Relaxed structures: NpNi2Ge2

Films of NpNi2Ge2 with (100) faces were cut to different thicknesses. Each has the bulk's composition, and bare surfaces. Indices refer to the conventional cell of the ordered crystal (I4/mmm). The in-plane lattice was held at the bulk's, and all atoms relaxed.

The (100) surface of NpNi2Ge2 (I4/mmm), 4.0 Å film, spin-polarized, not the ground state, relaxed in PBEsol:
10
Lattice="9.7939 0 0 0 3.9848 0 0 0 14.9924" pbc="T T F"
Ge 1.433 1.992 6.144
Ge 8.361 1.992 6.144
Ni 2.435 0 6.729
Ni 7.358 0 6.729
Np 4.897 1.992 7.089
Np 0 0 7.904
Ni 2.462 1.992 8.264
Ni 7.332 1.992 8.264
Ge 3.464 0 8.849
Ge 6.33 0 8.849

The (100) surface of NpNi2Ge2 (I4/mmm), 4.0 Å film, spin-polarized, not the ground state, relaxed in rVV10:
10
Lattice="10.0028 0 0 0 4.0904 0 0 0 14.9924" pbc="T T F"
Ge 1.599 2.045 6.023
Ge 8.404 2.045 6.023
Ni 2.552 0 6.706
Ni 7.451 0 6.706
Np 5.001 2.045 7.167
Np 0 0 7.826
Ni 2.449 2.045 8.286
Ni 7.554 2.045 8.286
Ge 3.402 0 8.97
Ge 6.6 0 8.97

The (100) surface of NpNi2Ge2 (I4/mmm), 6.0 Å film, spin-polarized, not the ground state, relaxed in PBEsol:
15
Lattice="9.7939 0 0 0 3.9848 0 0 0 16.9848" pbc="T T F"
Ge 1.298 1.992 6.362
Ge 8.496 1.992 6.362
Np 4.897 1.992 6.603
Ni 2.331 0 6.704
Ni 7.463 0 6.704
Np 0 0 8.492
Ge 3.679 0 8.492
Ge 6.115 0 8.492
Ni 2.412 1.992 8.492
Ni 7.382 1.992 8.492
Ni 2.331 0 10.281
Ni 7.463 0 10.281
Np 4.897 1.992 10.382
Ge 1.298 1.992 10.622
Ge 8.496 1.992 10.622

The (100) surface of NpNi2Ge2 (I4/mmm), 6.0 Å film, spin-polarized, not the ground state, relaxed in rVV10:
15
Lattice="10.0028 0 0 0 4.0904 0 0 0 16.9848" pbc="T T F"
Ge 1.355 2.045 6.265
Ge 8.648 2.045 6.265
Np 5.001 2.045 6.548
Ni 2.398 0 6.632
Ni 7.605 0 6.632
Np 0 0 8.492
Ge 3.731 0 8.492
Ge 6.272 0 8.492
Ni 2.434 2.045 8.492
Ni 7.569 2.045 8.492
Ni 2.398 0 10.353
Ni 7.605 0 10.353
Np 5.001 2.045 10.437
Ge 1.355 2.045 10.719
Ge 8.648 2.045 10.719

The (100) surface of NpNi2Ge2 (I4/mmm), 8.0 Å film, spin-polarized, not the ground state, relaxed in PBEsol:
20
Lattice="9.7939 0 0 0 3.9848 0 0 0 18.9771" pbc="T T F"
Ge 1.375 1.992 6.234
Ge 8.419 1.992 6.234
Ni 2.434 0 6.703
Ni 7.359 0 6.703
Np 4.897 1.992 6.738
Np 0 0 8.207
Ni 2.483 1.992 8.3
Ni 7.311 1.992 8.3
Ge 3.649 0 8.703
Ge 6.145 0 8.703
Ge 1.248 1.992 10.274
Ge 8.546 1.992 10.274
Ni 2.414 0 10.677
Ni 7.38 0 10.677
Np 4.897 1.992 10.77
Np 0 0 12.239
Ni 2.463 1.992 12.274
Ni 7.331 1.992 12.274
Ge 3.522 0 12.743
Ge 6.272 0 12.743

The (100) surface of NpNi2Ge2 (I4/mmm), 8.0 Å film, spin-polarized, not the ground state, relaxed in rVV10:
20
Lattice="10.0028 0 0 0 4.0904 0 0 0 18.9771" pbc="T T F"
Ge 1.465 2.045 6.087
Ge 8.538 2.045 6.087
Ni 2.501 0 6.612
Ni 7.502 0 6.612
Np 5.001 2.045 6.654
Np 0 0 8.15
Ni 2.522 2.045 8.25
Ni 7.481 2.045 8.25
Ge 3.706 0 8.682
Ge 6.297 0 8.682
Ge 1.296 2.045 10.295
Ge 8.707 2.045 10.295
Ni 2.479 0 10.727
Ni 7.524 0 10.727
Np 5.001 2.045 10.827
Np 0 0 12.323
Ni 2.501 2.045 12.366
Ni 7.502 2.045 12.366
Ge 3.537 0 12.89
Ge 6.466 0 12.89
